Crystal record: Zr2MnIr2RuAl2 (P-4m2)

This crystal was built from Zr2MnIr2NiAl2 (P-4m2) by replacing Ni by Ru.

We optimised the atoms and lattice with plane-wave PBEsol in our DFT code, keeping the symmetry. For comparison we relaxed it with the hybrid HSE06 (our DFT code), the machine-learned potential MACE-MPA-0 and r2SCAN (VASP).

Computing times, on virtual CPUs of a shared AMD EPYC server
Method | k-points | One run
PBEsol (our DFT code) | 8×8×6 | 81 s on 1 CPU
r2SCAN (VASP) | 8×8×6 | not given
HSE03 (our DFT code) | 7×7×5 | 65 s on 8 CPUs
HSE06 (our DFT code) | 7×7×5 | 62 s on 8 CPUs
MACE-MPA-0 | n/a | under 1 s on 1 CPU
One run is the wall time to compute the 8-atom cell from scratch, at fixed geometry with those k-points, plus any analysis of its bands, orbitals and charges, which differs between methods.

The formation energy's elemental references include antiferromagnetic fcc Mn. HSE06 tends to make a metal's bands too wide and its moments too large, so a GGA is often nearer to measurement. The density of states is a broadened average over interpolated bands, and can be 20% or more from the value at the Fermi level itself. The spins were started parallel, and another order may lie lower.

Tetragonal, P-4m2 (No. 115), with a = 4.400 Å, c = 6.200 Å
Al 2g (1/2, 0, 0.248)
Mn 1a (0, 0, 0)
Ru 1c (1/2, 1/2, 1/2)
Zr 2g (0, 1/2, 0.246)
Ir 1b (1/2, 1/2, 0), 1d (0, 0, 1/2)

At 0 K, HSE06 finds no imaginary vibration at the zone centre.

Property | Method and value
Formation energy (eV/atom) | PBEsol gives −0.705, MACE-MPA-0 gives −0.709
Spin moment per atom (μB) | PBEsol gives 0.11, HSE06 gives 0.62, r2SCAN gives 0.46
Volume per atom (Å³) | PBEsol gives 15.00, MACE-MPA-0 gives 15.72
Bulk modulus (GPa) | MACE-MPA-0 gives 184
Density of states at E_F (states/eV per atom) | PBEsol gives 0.61, HSE06 gives 0.24, r2SCAN gives 0.53

It has no band gap in PBEsol, and the states at the Fermi level are mainly Mn d. It has none in HSE03 or HSE06 either. Local-orbital PBEsol in the program CP2K has no result, as it didn't converge within the allowed steps. r2SCAN-L in the program VASP has no result, as it failed a test of convergence.